Relaxed structures: Ti3Mo3Ga4

In Ti3Mo3Ga4, every Ga atom was replaced by Al or Si. Each began in the structure of Ti3Mo3Ga4, and the atoms and the lattice relaxed within its symmetry.

Ti3Mo3Si4 (Amm2), held on the lattice of Ti3Mo3Ga4, relaxed in PBEsol (VASP):
{"group": "Amm2", "cell": {"a": 3.38, "b": 9.492, "c": 9.478}, "sites": [["Mo", "2b", 0.5, 0, 0.6722], ["Mo", "4e", 0.5, 0.1633, 0.9984], ["Si", "2a", 0, 0, 0.1316], ["Si", "2a", 0, 0, 0.8706], ["Si", "4d", 0, 0.1309, 0.499], ["Ti", "2b", 0.5, 0, 0.332], ["Ti", "4d", 0, 0.2487, 0.7495]]}
